Relaxed structures from a DFT study of Ga on Zr's site in ZrSiO4 (I41/amd)

They can include metastable forms and reference structures, such as a clean host or a free molecule. Learned potentials proposed many of the starting structures, and made any amorphous part.

A periodic cell (GaO168Si42Zr41, charge -3), relaxed in r2SCAN:
252
Lattice="-13.2452 0 5.988 -6.6226 -13.2452 0 3.3113 3.3113 14.9701" pbc="T T T"
O -4.347 -8.278 0.389
Si -3.308 -4.966 0.751
O -6.624 -10.562 1.109
O -6.621 -12.974 1.284
O -9.92 -12.821 1.817
O -3.285 -6.165 1.843
O -3.323 -3.741 1.82
Si -6.622 -11.675 2.248
Si -6.625 -4.89 2.249
Zr -3.312 -1.658 2.251
O -1.232 -1.722 2.693
O -5.391 -1.598 2.692
O -7.965 -8.281 2.912
O -5.27 -8.282 2.913
O -12.029 -11.612 3.316
O -7.838 -11.612 3.34
O -7.842 -4.944 3.339
O -5.408 -4.947 3.339
Zr -9.93 -11.581 3.744
Zr -9.934 -4.982 3.746
Zr -3.318 -4.981 3.749
Si -6.62 -1.635 3.747
Si -6.618 -8.281 3.768
O -9.998 -9.528 4.214
O -9.997 -7.034 4.216
O -3.237 -7.033 4.217
O -9.933 -2.879 4.165
O -3.323 -2.881 4.177
O -3.299 -0.437 4.176
O -13.177 -9.508 4.796
O -13.178 -7.051 4.798
O -6.621 -2.861 4.814
O -0.004 -0.454 4.813
O -6.624 -0.427 4.835
O -6.617 -9.506 4.869
O -6.619 -7.055 4.867
Zr -13.241 -11.579 5.241
Zr -6.623 -11.581 5.237
Si -9.936 -8.282 5.242
Zr -13.243 -4.979 5.236
Zr -6.625 -4.978 5.24
Si -9.934 -1.664 5.241
Si -3.312 -1.658 5.243
O -17.753 -11.617 5.648
O -15.323 -11.587 5.675
O -11.156 -11.617 5.674
O -8.712 -11.593 5.677
O -8.716 -4.964 5.677
O -4.535 -4.966 5.678
O -11.157 -4.943 5.676
O -2.088 -4.947 5.682
O -15.185 -8.285 6.214
O -11.134 -8.284 6.346
O -8.711 -8.283 6.315
O -4.516 -8.281 6.319
O -11.148 -1.682 6.317
O -8.714 -1.662 6.312
O -4.53 -1.653 6.317
O -2.093 -1.662 6.318
Si -16.553 -11.596 6.738
Si -9.935 -11.595 6.739
Zr -13.218 -8.285 6.742
Zr -6.618 -8.28 6.731
Si -9.936 -4.966 6.742
Si -3.315 -4.966 6.744
Zr -13.249 -1.687 6.732
Zr -6.625 -1.657 6.734
O -13.224 -10.382 7.165
O -6.623 -10.376 7.18
O -13.229 -6.198 7.168
O -6.632 -6.187 7.178
O -13.249 -3.77 7.158
O -6.632 -3.745 7.162
O -6.625 0.426 7.173
O 0 0.43 7.162
O -16.532 -10.398 7.83
O -9.935 -10.379 7.815
O -9.938 -6.187 7.813
O -3.313 -6.187 7.812
O -9.928 -3.752 7.821
O -3.32 -3.745 7.814
O -9.939 0.419 7.803
O -3.309 0.432 7.811
Si -13.242 -11.597 8.238
Zr -16.62 -8.28 8.217
Zr -9.932 -8.281 8.232
Zr -3.31 -8.281 8.235
Si -13.245 -4.98 8.236
Si -6.632 -4.963 8.236
Zr -9.943 -1.659 8.237
Zr -3.314 -1.658 8.242
Si 0 1.646 8.238
O -14.463 -8.288 8.644
O -12.013 -8.288 8.689
O -7.845 -8.281 8.657
O -5.404 -8.287 8.659
O -12.015 -1.723 8.685
O -7.848 -1.662 8.656
O -5.408 -1.654 8.659
O -1.22 -1.653 8.659
O -18.65 -11.615 9.326
O -14.459 -11.601 9.312
O -12.022 -11.594 9.31
O -14.459 -4.962 9.314
O -12.025 -4.974 9.307
O -7.849 -4.963 9.311
O -5.409 -4.96 9.296
O -1.22 1.639 9.309
O 1.22 1.649 9.309
Zr -16.56 -11.578 9.733
Si -13.262 -8.287 9.727
Si -6.626 -8.285 9.728
Zr -9.935 -4.971 9.737
Zr -3.317 -4.971 9.743
Si -13.248 -1.681 9.735
Si -6.63 -1.656 9.729
Si 0.001 -1.654 9.729
Zr -3.31 1.65 9.735
O -3.314 -0.431 10.135
O -16.483 -9.528 10.206
O -9.922 -9.504 10.159
O -9.928 -7.062 10.157
O -3.314 -7.073 10.152
O -9.924 -2.88 10.168
O -3.314 -2.864 10.155
O -9.93 -0.44 10.153
O -13.256 -9.504 10.807
O -6.647 -9.511 10.791
O -13.257 -7.068 10.805
O -6.627 -7.063 10.793
O -13.244 -2.889 10.824
O -6.631 -2.875 10.796
O -6.643 -0.432 10.794
O 0.022 -0.431 10.793
Si -16.537 -8.28 11.233
Si -9.931 -8.283 11.227
Si -3.312 -8.298 11.225
Zr -13.256 -4.977 11.229
Zr -6.615 -4.97 11.23
Si -9.93 -1.653 11.23
Si -3.313 -1.64 11.229
Zr -6.625 1.651 11.231
Zr 0.001 1.653 11.233
O -11.168 -4.972 11.638
O -4.539 -4.969 11.605
O -2.089 -4.969 11.604
O -17.776 -11.602 11.661
O -15.331 -11.617 11.663
O -8.732 -4.971 11.658
O -4.532 1.648 11.654
O -2.095 1.643 11.653
O 2.095 1.667 11.654
O -4.559 -8.355 12.253
O -15.327 -8.281 12.328
O -11.159 -8.287 12.287
O -8.715 -8.276 12.301
O -8.716 -1.65 12.306
O -11.156 -1.645 12.294
O -4.56 -1.585 12.256
O -2.065 -1.584 12.256
Zr -13.248 -8.283 12.725
Zr -6.61 -8.279 12.722
Si -9.959 -4.969 12.724
Si -3.313 -4.968 12.704
Zr -13.246 -1.658 12.723
Zr -6.61 -1.66 12.725
Zr -0.012 -1.662 12.726
Si -9.932 1.646 12.727
Si -3.313 1.64 12.733
O -6.638 -10.377 13.145
O -13.244 -6.189 13.15
O -6.645 -6.187 13.129
O -6.648 -3.751 13.128
O -6.633 0.44 13.149
O 0.013 0.438 13.145
O -13.247 -10.371 13.151
O -13.24 -3.749 13.154
O -3.314 -6.317 13.557
O -3.312 -3.619 13.558
O -16.553 -10.378 13.793
O -9.938 -10.359 13.777
O -9.998 -6.199 13.777
O -9.997 -3.736 13.775
O -9.939 0.43 13.804
O -3.313 0.437 13.814
Zr -9.934 -8.272 14.219
Zr -3.311 -8.215 14.237
Si -13.253 -4.97 14.223
Si -6.703 -4.969 14.217
Zr -9.936 -1.663 14.224
Zr -3.311 -1.722 14.243
Si -6.626 1.655 14.224
Si -0.001 1.654 14.222
O -12.028 -8.283 14.638
O -5.427 -8.307 14.625
O -12.029 -1.653 14.639
O -5.429 -1.633 14.628
O -1.196 -1.632 14.63
O -14.461 -8.285 14.652
O -7.854 -8.275 14.654
O -7.857 -1.66 14.656
O -7.996 -4.968 15.188
O -14.479 -4.97 15.277
O -12.046 -4.97 15.304
O 1.216 1.638 15.294
O -7.847 1.655 15.292
O -5.409 1.669 15.295
O -1.219 1.67 15.293
O -5.585 -4.965 15.352
Si -13.24 -8.283 15.72
Si -6.625 -8.284 15.719
Zr -9.958 -4.965 15.73
Ga -3.308 -4.972 15.72
Si -6.627 -1.651 15.721
Zr -9.933 1.659 15.723
Zr -3.31 1.678 15.714
O -16.555 -9.507 16.119
O -9.942 -9.482 16.136
O -9.954 -7.057 16.146
O -9.954 -2.864 16.142
O -3.313 -2.696 16.084
O -9.942 -0.43 16.148
O -3.312 -0.289 16.241
O -13.224 -9.504 16.786
O -13.239 -7.061 16.784
O -6.645 -7.083 16.808
O -13.245 -2.876 16.782
O -6.646 -2.851 16.811
O -6.618 -0.421 16.784
Si -9.939 -8.273 17.218
Zr -13.256 -4.97 17.223
Zr -6.552 -4.969 17.195
Si -9.94 -1.65 17.219
Zr -6.617 1.658 17.222
O -8.701 -4.965 17.609
O -8.714 1.663 17.641
O -11.147 -4.966 17.664
O -4.539 1.71 17.661
O -15.311 -8.351 18.243
O -11.155 -8.277 18.294
O -11.158 -1.66 18.291
O -8.717 -1.638 18.285
Zr -13.258 -8.278 18.714
Si -9.894 -4.967 18.704
Si -9.932 1.67 18.721
O -13.229 -6.189 19.122
O -13.227 -3.751 19.121
O -6.621 2.87 19.144
O -9.935 0.424 19.767
O -9.931 2.872 19.804
Si -13.166 -4.97 20.209
O -12.014 -1.665 20.643

A periodic cell (GaO168Si42Zr41, charge -2, atomic moments summing to 0.9 μB), relaxed in r2SCAN:
252
Lattice="-13.2452 0 5.988 -6.6226 -13.2452 0 3.3113 3.3113 14.9701" pbc="T T T"
O -4.475 -8.278 0.367
Si -3.307 -4.963 0.749
O -6.624 -10.423 1.131
O -6.622 -12.857 1.217
O -9.93 -12.816 1.818
O -3.293 -6.17 1.833
O -3.313 -3.74 1.819
Si -6.623 -11.59 2.237
Si -6.623 -4.966 2.237
Zr -3.311 -1.655 2.249
O -1.223 -1.672 2.677
O -5.398 -1.639 2.677
O -7.916 -8.279 2.817
O -5.33 -8.278 2.818
O -12.031 -11.604 3.317
O -7.839 -11.585 3.328
O -7.839 -4.97 3.327
O -5.406 -4.971 3.328
Zr -9.934 -11.58 3.741
Zr -9.933 -4.977 3.743
Zr -3.314 -4.974 3.741
Si -6.622 -1.651 3.742
Si -6.623 -8.278 3.76
O -9.974 -9.515 4.193
O -9.973 -7.043 4.194
O -3.272 -7.041 4.194
O -9.933 -2.878 4.167
O -3.313 -2.877 4.172
O -3.306 -0.435 4.171
O -13.22 -9.5 4.809
O -13.22 -7.053 4.81
O -6.621 -2.871 4.813
O -6.623 -0.435 4.82
O -0.001 -0.44 4.815
O -6.622 -9.497 4.857
O -6.623 -7.059 4.856
Zr -13.244 -11.585 5.236
Zr -6.624 -11.58 5.238
Si -9.946 -8.279 5.24
Zr -13.243 -4.963 5.237
Zr -6.624 -4.975 5.237
Si -9.932 -1.66 5.239
Si -3.31 -1.655 5.24
O -17.76 -11.606 5.653
O -15.328 -11.589 5.668
O -11.157 -11.604 5.67
O -8.713 -11.592 5.67
O -11.156 -4.952 5.672
O -8.714 -4.964 5.671
O -4.531 -4.963 5.67
O -2.086 -4.955 5.672
O -15.288 -8.279 6.268
O -11.154 -8.279 6.331
O -8.724 -8.279 6.316
O -4.523 -8.278 6.316
O -11.148 -1.665 6.315
O -8.712 -1.66 6.312
O -4.529 -1.655 6.313
O -2.09 -1.657 6.313
Si -16.553 -11.593 6.736
Si -9.935 -11.592 6.736
Zr -13.254 -8.276 6.741
Zr -6.626 -8.278 6.739
Si -9.935 -4.963 6.739
Si -3.31 -4.964 6.738
Zr -6.624 -1.656 6.731
Zr -13.246 -1.647 6.729
O -13.237 -10.374 7.161
O -6.624 -10.372 7.174
O -13.238 -6.182 7.163
O -6.627 -6.185 7.171
O -13.244 -3.745 7.161
O -6.626 -3.743 7.162
O -6.623 0.432 7.165
O 0 0.433 7.164
O -16.539 -10.387 7.821
O -9.936 -10.374 7.811
O -9.935 -6.183 7.813
O -3.31 -6.187 7.806
O -9.929 -3.747 7.816
O -3.312 -3.742 7.807
O -9.934 0.428 7.805
O -3.31 0.434 7.809
Si -13.245 -11.591 8.233
Zr -16.615 -8.278 8.214
Zr -9.943 -8.279 8.229
Zr -3.313 -8.279 8.233
Si -13.243 -4.962 8.233
Si -6.626 -4.962 8.234
Zr -9.937 -1.654 8.235
Zr -3.311 -1.656 8.237
Si -0.001 1.651 8.237
O -14.471 -8.279 8.649
O -12.027 -8.279 8.673
O -7.85 -8.278 8.659
O -5.406 -8.281 8.661
O -12.02 -1.672 8.667
O -7.844 -1.658 8.655
O -5.405 -1.654 8.657
O -1.217 -1.655 8.656
O -18.652 -11.586 9.315
O -14.461 -11.597 9.309
O -12.025 -11.59 9.306
O -14.458 -4.957 9.311
O -12.023 -4.965 9.306
O -7.845 -4.962 9.307
O -5.403 -4.962 9.297
O -1.222 1.647 9.308
O 1.219 1.653 9.308
Zr -16.559 -11.58 9.729
Si -13.263 -8.28 9.727
Si -6.629 -8.281 9.728
Zr -9.931 -4.966 9.736
Zr -3.308 -4.967 9.73
Si -13.245 -1.659 9.73
Si -6.626 -1.654 9.729
Si 0.004 -1.654 9.729
Zr -3.312 1.653 9.731
O -3.313 -0.433 10.141
O -16.518 -9.514 10.182
O -9.932 -9.501 10.155
O -9.933 -7.059 10.156
O -3.313 -7.069 10.15
O -9.929 -2.875 10.159
O -3.311 -2.865 10.151
O -9.931 -0.435 10.154
O -13.255 -9.498 10.805
O -6.637 -9.505 10.795
O -13.255 -7.06 10.804
O -6.628 -7.059 10.797
O -13.242 -2.876 10.808
O -6.626 -2.874 10.798
O -6.632 -0.433 10.796
O 0.012 -0.431 10.795
Si -16.547 -8.278 11.228
Si -9.933 -8.28 11.226
Si -3.312 -8.289 11.227
Zr -13.246 -4.966 11.224
Zr -6.613 -4.967 11.23
Si -9.93 -1.652 11.228
Si -3.311 -1.645 11.229
Zr -6.627 1.652 11.227
Zr 0 1.653 11.233
O -11.155 -4.969 11.647
O -4.528 -4.967 11.611
O -2.09 -4.967 11.609
O -17.778 -11.596 11.657
O -15.335 -11.601 11.657
O -8.719 -4.969 11.654
O -4.532 1.649 11.651
O -2.096 1.646 11.65
O 2.094 1.667 11.651
O -15.333 -8.278 12.313
O -11.157 -8.282 12.293
O -8.715 -8.279 12.298
O -4.549 -8.32 12.271
O -11.152 -1.651 12.297
O -8.713 -1.654 12.301
O -4.547 -1.615 12.274
O -2.074 -1.614 12.273
Zr -13.246 -8.279 12.725
Zr -6.614 -8.277 12.725
Si -9.939 -4.97 12.726
Si -3.308 -4.967 12.707
Zr -13.242 -1.653 12.721
Zr -6.612 -1.658 12.726
Zr -0.008 -1.66 12.725
Si -9.934 1.65 12.725
Si -3.314 1.639 12.729
O -13.247 -10.369 13.149
O -6.634 -10.373 13.145
O -13.24 -6.186 13.145
O -6.619 -6.183 13.139
O -6.619 -3.751 13.14
O -13.237 -3.746 13.146
O -6.632 0.44 13.146
O 0.009 0.439 13.146
O -3.311 -6.263 13.645
O -3.309 -3.671 13.645
O -16.557 -10.374 13.794
O -9.937 -10.371 13.786
O -9.953 -6.194 13.789
O -9.953 -3.744 13.789
O -9.937 0.433 13.799
O -3.313 0.43 13.806
Zr -9.934 -8.283 14.22
Zr -3.311 -8.218 14.239
Si -13.239 -4.966 14.219
Si -6.625 -4.967 14.23
Zr -9.931 -1.66 14.222
Zr -3.31 -1.715 14.239
Si -6.625 1.655 14.221
Si -0.001 1.656 14.222
O -14.463 -8.279 14.647
O -12.027 -8.28 14.64
O -7.85 -8.278 14.648
O -5.42 -8.295 14.634
O -12.025 -1.653 14.641
O -7.85 -1.655 14.65
O -5.419 -1.639 14.635
O -1.203 -1.639 14.636
O -7.893 -4.967 15.248
O -14.464 -4.966 15.278
O -12.025 -4.968 15.294
O -5.459 -4.967 15.337
O -7.846 1.657 15.292
O -5.408 1.66 15.294
O -1.219 1.66 15.294
O 1.217 1.652 15.294
Si -13.242 -8.28 15.718
Si -6.626 -8.282 15.718
Zr -9.928 -4.969 15.729
Ga -3.313 -4.967 15.725
Si -6.625 -1.652 15.719
Zr -3.312 1.647 15.713
Zr -9.934 1.655 15.72
O -16.557 -9.502 16.128
O -9.939 -9.499 16.138
O -9.942 -7.065 16.141
O -9.941 -2.869 16.141
O -3.311 -2.822 16.101
O -9.938 -0.433 16.144
O -3.311 -0.389 16.187
O -13.235 -9.502 16.785
O -13.241 -7.059 16.785
O -6.641 -7.075 16.801
O -13.241 -2.875 16.785
O -6.639 -2.858 16.802
O -6.622 -0.427 16.787
Si -9.938 -8.284 17.214
Zr -13.245 -4.967 17.216
Zr -6.566 -4.967 17.198
Si -9.937 -1.652 17.217
Zr -6.619 1.657 17.219
O -8.707 -4.966 17.625
O -8.715 1.664 17.639
O -4.533 1.67 17.646
O -11.148 -4.966 17.651
O -15.321 -8.319 18.26
O -11.156 -8.28 18.289
O -11.156 -1.655 18.288
O -8.718 -1.643 18.288
Zr -13.254 -8.277 18.713
Si -9.913 -4.964 18.709
Si -9.933 1.672 18.718
O -13.249 -6.185 19.128
O -13.249 -3.751 19.128
O -6.617 2.871 19.138
O -9.935 0.439 19.777
O -9.932 2.882 19.795
Si -13.243 -4.968 20.218
O -12.017 -1.656 20.637

A periodic cell (GaO64Si16Zr15, charge +1), relaxed in HSE06:
96
Lattice="6.6226 -6.6226 5.988 6.6226 6.6226 5.988 -6.6226 -6.6226 5.988" pbc="T T T"
O -1.2 -1.676 2.668
O 1.23 -1.655 2.697
Si -0.002 -1.662 3.755
Zr 3.31 1.639 3.759
O 3.372 -2.856 4.171
O 3.345 -0.442 4.188
O -0.033 -0.461 4.846
O -0.026 -2.86 4.857
Zr -0.002 -4.974 5.238
Si 3.399 -1.656 5.266
O 4.522 -4.959 5.648
O -4.528 -4.935 5.672
O -2.099 -4.938 5.671
O 2.089 -4.91 5.652
O 2.105 1.643 5.667
O 4.542 1.631 5.657
O 2.15 -1.667 6.325
O 4.615 -1.63 6.348
Si 3.312 -4.94 6.724
Zr 0.088 -1.668 6.727
Si 3.328 1.642 6.74
Si -3.315 -4.939 6.753
Zr 6.656 4.985 6.77
O 0.041 -6.177 7.149
O 6.616 -3.654 7.149
Ga 6.396 -1.698 7.1
O 6.56 0.367 7.117
O 6.629 -6.133 7.171
O -0.032 -3.74 7.183
O 6.633 2.829 7.152
O -3.303 -6.168 7.826
O 3.309 -6.164 7.781
O 3.33 -3.726 7.813
O 3.319 0.428 7.821
O 3.348 2.862 7.808
O -3.336 -3.737 7.855
Zr 3.344 -8.274 8.177
Si 0.015 -4.976 8.242
Si 6.631 -4.889 8.224
Si 6.604 1.582 8.215
Zr -3.289 -8.266 8.255
Zr 3.319 -1.64 8.272
O 1.247 -8.408 8.55
O -1.177 -1.658 8.629
O 7.861 -1.659 8.619
O -1.175 -8.153 8.689
O 1.237 -1.666 8.652
O 5.402 -1.658 8.769
O 1.233 -4.936 9.314
O 5.419 -4.916 9.314
O 7.84 -4.944 9.317
O 5.401 1.626 9.316
O 7.822 1.626 9.3
O -1.175 -5.055 9.354
Si 0.073 -8.47 9.647
Zr 3.33 -4.927 9.71
Si 0.026 -1.662 9.736
Zr 3.294 1.659 9.735
Zr 9.932 1.674 9.732
Si 6.689 -1.659 9.763
O 3.3 -7.023 10.049
O 3.175 -9.467 10.125
O 3.308 -2.854 10.175
O 10 -2.873 10.187
O 3.305 -0.429 10.177
O 9.97 -0.439 10.181
O -0.096 -9.679 10.62
O 0.562 -7.23 10.755
O 0.014 -2.881 10.815
O 6.691 -2.871 10.834
O 0.023 -0.468 10.826
O 6.687 -0.442 10.826
Si 3.072 -8.199 11.101
Zr -0.011 -11.604 11.223
Zr 6.622 -4.971 11.231
Zr 0.022 -4.917 11.254
Si 9.983 -1.652 11.254
Si 3.325 -1.642 11.255
O 1.428 -7.903 11.699
O 2.101 -4.965 11.655
O 4.525 -4.993 11.654
O 2.114 -1.651 12.337
O 8.757 -1.653 12.294
O 11.196 -1.65 12.319
O 4.549 -1.647 12.322
O 4.02 -8.266 12.37
Si 3.314 -4.975 12.74
Zr 6.65 -1.659 12.711
O 6.631 -6.223 13.124
O 6.584 -3.78 13.156
O 3.249 -6.187 13.825
O 3.335 -3.747 13.812
Si 6.612 -5.016 14.218
Zr 3.364 -8.266 14.359
O 5.381 -5.089 15.267
O 7.843 -5.036 15.274

A periodic cell (GaO64Si16Zr15, charge -1), relaxed in HSE06:
96
Lattice="6.6226 -6.6226 5.988 6.6226 6.6226 5.988 -6.6226 -6.6226 5.988" pbc="T T T"
O -1.216 -1.659 2.667
O 1.216 -1.657 2.666
Si 0 -1.656 3.742
Zr 3.317 1.658 3.743
O 3.346 -2.87 4.169
O 3.347 -0.444 4.17
O 0.002 -2.871 4.82
O 0.001 -0.441 4.817
Zr 0 -4.978 5.231
Si 3.392 -1.657 5.261
O -4.521 -4.972 5.657
O -2.094 -4.963 5.661
O 2.094 -4.966 5.662
O 4.52 -4.969 5.655
O 2.093 1.65 5.66
O 4.521 1.659 5.657
O 2.147 -1.656 6.317
O 4.61 -1.66 6.34
Si -3.312 -4.969 6.737
Si 3.312 -4.968 6.737
Zr 0.001 -1.653 6.739
Si 3.311 1.655 6.737
Zr 6.624 4.967 6.731
Ga 6.623 -1.649 6.784
O 0.001 -3.748 7.148
O 6.622 -3.672 7.134
O 6.621 0.366 7.139
O -0.002 -6.174 7.157
O 6.622 -6.134 7.157
O 6.623 2.823 7.157
O -3.314 -6.186 7.814
O 3.317 -6.186 7.813
O -3.312 -3.758 7.815
O 3.31 -3.758 7.816
O 3.315 0.444 7.814
O 3.311 2.872 7.813
Zr -3.3 -8.28 8.239
Zr 3.3 -8.279 8.24
Si 0 -4.958 8.233
Si 6.622 -4.891 8.213
Zr 3.358 -1.657 8.227
Si 6.622 1.585 8.218
O -1.215 -8.277 8.632
O 1.214 -8.271 8.63
O -1.217 -1.658 8.646
O 1.216 -1.656 8.646
O 5.381 -1.657 8.714
O 7.86 -1.655 8.711
O -1.222 -4.951 9.298
O 1.223 -4.954 9.298
O 5.41 -4.931 9.306
O 7.836 -4.931 9.304
O 5.407 1.626 9.307
O 7.838 1.624 9.306
Si 0 -8.282 9.729
Zr 3.309 -4.965 9.731
Si -0.001 -1.658 9.73
Si 6.622 -1.655 9.738
Zr 3.305 1.65 9.729
Zr 9.94 1.65 9.728
O 3.273 -9.493 10.156
O 3.276 -7.066 10.158
O 3.296 -2.876 10.16
O 9.945 -2.876 10.16
O 3.299 -0.437 10.16
O 9.946 -0.438 10.161
O 0.006 -9.543 10.719
O -0.001 -7.039 10.747
O 0.001 -2.875 10.812
O 6.624 -2.871 10.829
O -0.002 -0.443 10.815
O 6.622 -0.441 10.829
Zr 0 -11.539 11.226
Si 3.233 -8.28 11.249
Zr -0.001 -5.022 11.227
Zr 6.621 -4.959 11.224
Si 3.303 -1.657 11.229
Si 9.942 -1.657 11.23
O 2.101 -4.966 11.645
O 4.528 -4.97 11.648
O 2.016 -8.28 12.33
O 4.479 -8.281 12.303
O 2.091 -1.655 12.312
O 4.522 -1.657 12.303
O 8.722 -1.656 12.302
O 11.154 -1.658 12.312
Si 3.311 -4.968 12.724
Zr 6.622 -1.656 12.728
O 6.62 -6.188 13.133
O 6.625 -3.758 13.149
O 3.309 -6.179 13.802
O 3.308 -3.751 13.801
Zr 3.264 -8.278 14.216
Si 6.622 -4.98 14.219
O 5.4 -4.991 15.284
O 7.845 -4.997 15.283

A periodic cell (GaO64Si16Zr15, charge -2, net moment 1 μB), relaxed in HSE06:
96
Lattice="6.6226 -6.6226 5.988 6.6226 6.6226 5.988 -6.6226 -6.6226 5.988" pbc="T T T"
O -1.223 -1.657 2.678
O 1.223 -1.657 2.678
Si 0 -1.657 3.742
Zr 3.317 1.661 3.741
O 3.313 -2.872 4.158
O 3.313 -0.441 4.158
O -0.001 -2.88 4.806
O -0.001 -0.434 4.807
Zr 0 -4.97 5.242
Si 3.297 -1.657 5.247
O -4.516 -4.972 5.653
O -2.092 -4.965 5.666
O 2.091 -4.965 5.666
O 4.516 -4.973 5.654
O 2.092 1.652 5.666
O 4.516 1.659 5.654
O 2.046 -1.657 6.283
O 4.455 -1.656 6.359
Si -3.312 -4.968 6.736
Si 3.311 -4.968 6.737
Zr 0 -1.658 6.746
Ga 6.623 -1.656 6.749
Si 3.312 1.654 6.737
Zr 6.622 4.966 6.726
O 0 -3.755 7.147
O 6.623 -3.821 7.117
O 6.623 0.508 7.116
O 0 -6.178 7.169
O 6.623 -6.233 7.19
O 6.622 2.92 7.189
O -3.315 -6.188 7.806
O 3.314 -6.188 7.807
O -3.308 -3.763 7.819
O 3.307 -3.763 7.819
O 3.306 0.449 7.82
O 3.315 2.874 7.808
Zr -3.309 -8.278 8.234
Zr 3.309 -8.279 8.231
Si 0 -4.957 8.238
Si 6.623 -4.982 8.226
Zr 3.362 -1.657 8.219
Si 6.623 1.668 8.225
O -1.22 -8.279 8.615
O 1.22 -8.281 8.617
O -1.218 -1.656 8.652
O 1.218 -1.657 8.652
O 5.329 -1.656 8.81
O 7.916 -1.657 8.81
O 5.408 -4.967 9.315
O 7.837 -4.967 9.316
O -1.231 -4.935 9.29
O 1.23 -4.935 9.29
O 5.409 1.653 9.315
O 7.836 1.653 9.315
Si -0.001 -8.279 9.711
Zr 3.305 -4.962 9.728
Si 0 -1.657 9.731
Zr 3.306 1.648 9.731
Zr 9.94 1.648 9.732
Si 6.622 -1.657 9.752
O 3.31 -9.493 10.146
O 3.31 -7.065 10.146
O 3.281 -2.887 10.171
O 9.965 -2.887 10.171
O 3.28 -0.426 10.17
O 9.964 -0.427 10.17
O -0.002 -9.577 10.646
O 0 -6.981 10.645
O 0 -2.875 10.809
O 6.622 -2.877 10.845
O 0 -0.438 10.809
O 6.622 -0.437 10.845
Zr 0 -11.538 11.244
Si 3.325 -8.279 11.236
Zr 0 -5.02 11.242
Zr 6.623 -4.966 11.227
Si 3.301 -1.657 11.222
Si 9.944 -1.657 11.223
O 2.107 -4.963 11.641
O 4.53 -4.972 11.654
O 2.166 -8.279 12.347
O 4.576 -8.279 12.272
O 2.099 -1.657 12.314
O 4.521 -1.657 12.293
O 8.723 -1.658 12.293
O 11.147 -1.657 12.313
Si 3.31 -4.969 12.725
Zr 6.623 -1.656 12.726
O 6.623 -6.181 13.134
O 6.622 -3.758 13.156
O 3.315 -6.173 13.808
O 3.308 -3.749 13.795
Zr 3.261 -8.28 14.206
Si 6.623 -4.979 14.227
O 5.392 -5.002 15.278
O 7.853 -5 15.278

A periodic cell (GaO64Si16Zr15, charge -3), relaxed in HSE06:
96
Lattice="6.6226 -6.6226 5.988 6.6226 6.6226 5.988 -6.6226 -6.6226 5.988" pbc="T T T"
O -1.234 -1.653 2.695
O 1.235 -1.654 2.695
Si 0 -1.651 3.743
Zr 3.32 1.671 3.744
O 3.301 -2.864 4.15
O 3.296 -0.434 4.147
O 0 -2.884 4.793
O 0 -0.415 4.79
Zr -0.001 -4.958 5.245
Si 3.234 -1.648 5.236
O -4.513 -4.965 5.649
O 4.513 -4.965 5.648
O 4.514 1.664 5.649
O -2.091 -4.953 5.673
O 2.092 -4.953 5.672
O 2.091 1.655 5.673
O 1.964 -1.652 6.235
O 4.336 -1.643 6.379
Si -3.315 -4.957 6.737
Si 3.316 -4.957 6.737
Ga 6.624 -1.649 6.738
Si 3.315 1.658 6.737
Zr 6.623 4.971 6.723
Zr -0.001 -1.649 6.753
O 6.623 -3.94 7.093
O 0.001 -3.752 7.142
O 6.624 0.635 7.096
O 6.623 -6.312 7.243
O 0.001 -6.171 7.174
O 6.622 3.007 7.237
O -3.319 -6.18 7.802
O 3.319 -6.179 7.802
O -3.309 -3.758 7.825
O 3.309 -3.758 7.825
O 3.307 0.461 7.826
O 3.319 2.882 7.801
Zr -3.314 -8.273 8.225
Zr 3.315 -8.272 8.23
Si 6.623 -5.039 8.239
Si 0.001 -4.948 8.24
Zr 3.374 -1.648 8.219
Si 6.623 1.738 8.239
O -1.225 -8.271 8.601
O 1.226 -8.271 8.6
O -1.222 -1.649 8.657
O 1.222 -1.649 8.657
O 7.972 -1.65 8.916
O 5.274 -1.65 8.915
O 5.407 -4.973 9.326
O 7.838 -4.973 9.326
O -1.241 -4.906 9.274
O 1.242 -4.906 9.274
O 5.406 1.675 9.325
O 7.84 1.676 9.326
Si 0.001 -8.272 9.694
Zr 3.304 -4.951 9.734
Si 0 -1.649 9.731
Zr 3.303 1.654 9.732
Zr 9.943 1.654 9.728
Si 6.623 -1.649 9.768
O 3.322 -9.488 10.138
O 3.327 -7.055 10.136
O 3.256 -2.89 10.189
O 9.991 -2.891 10.189
O 3.256 -0.408 10.189
O 9.99 -0.408 10.189
O 0 -9.622 10.546
O 0 -6.924 10.547
O 0 -2.871 10.804
O 0 -0.428 10.806
O 6.623 -2.875 10.862
O 6.623 -0.423 10.862
Zr 0.001 -11.521 11.242
Si 3.389 -8.271 11.223
Zr 0.001 -5.023 11.246
Zr 6.622 -4.963 11.236
Si 3.299 -1.649 11.223
Si 9.947 -1.649 11.223
O 2.11 -4.958 11.637
O 4.532 -4.968 11.661
O 4.658 -8.274 12.223
O 2.102 -1.649 12.32
O 4.523 -1.648 12.288
O 8.724 -1.649 12.288
O 11.143 -1.648 12.321
O 2.288 -8.266 12.367
Si 3.308 -4.964 12.725
Zr 6.622 -1.65 12.724
O 6.623 -6.17 13.129
O 6.623 -3.749 13.163
O 3.316 -6.162 13.814
O 3.305 -3.74 13.789
Zr 3.249 -8.27 14.206
Si 6.623 -4.973 14.227
O 5.382 -5.017 15.261
O 7.865 -5.017 15.261
